Relaxed structures: CoNiSi4

A uniaxial stress strained CoNiSi4 along [11-20]. Positive strain is tensile. Indices refer to the conventional cell of the ordered crystal (R-3m). On the cubic axes of the simpler crystal in which Co and Ni aren't told apart, [11-20] is of the type <110>. The atoms and the rest of the lattice relaxed, so that the only stress is the imposed one.

CoNiSi4 (R-3m), -0.75% uniaxial strain along [11-20], relaxed in PBE:
{"group": "C2/m", "cell": {"a": 6.609, "b": 3.775, "c": 6.62, "beta": 109.67}, "sites": [["Co", "2a", 0, 0, 0], ["Ni", "2d", 0, 0.5, 0.5], ["Si", "4i", 0.1236, 0, 0.3684], ["Si", "4i", 0.1273, 0.5, 0.8801]]}

CoNiSi4 (R-3m), +0.75% uniaxial strain along [11-20], relaxed in PBE:
{"group": "C2/m", "cell": {"a": 6.569, "b": 3.832, "c": 6.584, "beta": 109.19}, "sites": [["Co", "2a", 0, 0, 0], ["Ni", "2d", 0, 0.5, 0.5], ["Si", "4i", 0.1223, 0, 0.3692], ["Si", "4i", 0.1264, 0.5, 0.8809]]}

CoNiSi4 (R-3m), +1.5% uniaxial strain along [11-20], relaxed in PBE:
{"group": "C2/m", "cell": {"a": 6.553, "b": 3.861, "c": 6.566, "beta": 109.0}, "sites": [["Co", "2a", 0, 0, 0], ["Ni", "2d", 0, 0.5, 0.5], ["Si", "4i", 0.1218, 0, 0.3696], ["Si", "4i", 0.126, 0.5, 0.8814]]}

CoNiSi4 (R-3m), +1.5% uniaxial strain along [11-20], other dimensions held, relaxed in PBE:
{"group": "C2/m", "cell": {"a": 6.588, "b": 3.861, "c": 6.602, "beta": 109.43}, "sites": [["Co", "2a", 0, 0, 0], ["Ni", "2d", 0, 0.5, 0.5], ["Si", "4i", 0.1219, 0, 0.3696], ["Si", "4i", 0.126, 0.5, 0.8814]]}
